Relaxed structures: NiAlP

The outermost plane of Al on both faces of a (110) film of NiAlP was replaced by Ga, In or Tl. The film has 18 atoms in its cell. They relaxed, at the in-plane lattice that an earlier step gave it.

A (110) film of NiAlP, about 12 Å thick (on the ordered crystal's own axes), relaxed in PBEsol:
18
Lattice="5.4283 0 0 0 3.8384 0 0 0 22.5962" pbc="T T F"
Al 4.248 0 6.415
Ni 2.746 1.919 6.539
P 1.354 0 6.569
Al 1.319 1.919 8.33
P 4.056 1.919 8.378
Ni 5.401 0 8.536
Ni 2.676 1.919 10.283
P 1.322 0 10.371
Al 4.022 0 10.377
Al 1.308 1.919 12.219
P 4.036 1.919 12.226
Ni 5.39 0 12.313
Ni 2.686 1.919 14.06
P 1.341 0 14.218
Al 4.033 0 14.266
P 4.069 1.919 16.027
Ni 0.032 0 16.058
Al 1.534 1.919 16.181

A (110) film of NiAlP, about 12 Å thick (on the ordered crystal's own axes), with Ga for the outermost Al, relaxed in PBEsol:
18
Lattice="5.4283 0 0 0 3.8384 0 0 0 22.7681" pbc="T T F"
Ga 4.3 0 6.333
Ni 2.766 1.919 6.628
P 1.364 0 6.678
Al 1.321 1.919 8.42
P 4.045 1.919 8.495
Ni 5.391 0 8.596
Al 4.005 0 10.439
Ni 2.653 1.919 10.387
P 1.296 0 10.455
Al 1.291 1.919 12.329
P 4.01 1.919 12.313
Ni 5.367 0 12.381
Ni 2.677 1.919 14.172
P 1.331 0 14.273
Al 4.035 0 14.348
Ni 0.052 0 16.14
P 4.078 1.919 16.09
Ga 1.586 1.919 16.435

A (110) film of NiAlP, about 12 Å thick (on the ordered crystal's own axes), with In for the outermost Al, relaxed in PBEsol:
18
Lattice="5.4283 0 0 0 3.8384 0 0 0 22.7681" pbc="T T F"
In 4.376 0 5.941
P 1.461 0 6.75
Ni 2.73 1.919 6.663
Al 1.294 1.919 8.463
P 4.029 1.919 8.511
Ni 5.366 0 8.552
P 1.268 0 10.45
Al 3.987 0 10.405
Ni 2.63 1.919 10.416
P 3.982 1.919 12.319
Ni 5.345 0 12.352
Al 1.273 1.919 12.363
Ni 2.651 1.919 14.216
P 1.315 0 14.257
Al 4.008 0 14.305
P 4.175 1.919 16.018
Ni 0.016 0 16.105
In 1.662 1.919 16.827

A (110) film of NiAlP, about 12 Å thick (on the ordered crystal's own axes), with Tl for the outermost Al, relaxed in PBEsol:
18
Lattice="5.4283 0 0 0 3.8384 0 0 0 22.7681" pbc="T T F"
Tl 4.389 0 5.614
Ni 2.692 1.919 6.739
P 1.502 0 6.793
Ni 5.362 0 8.503
Al 1.268 1.919 8.518
P 4.03 1.919 8.511
P 1.264 0 10.444
Al 3.996 0 10.374
Ni 2.638 1.919 10.443
Ni 5.352 0 12.325
P 3.978 1.919 12.324
Al 1.282 1.919 12.394
Al 3.983 0 14.25
P 1.316 0 14.257
Ni 2.648 1.919 14.265
Ni 5.406 0 16.029
P 4.216 1.919 15.975
Tl 1.675 1.919 17.154
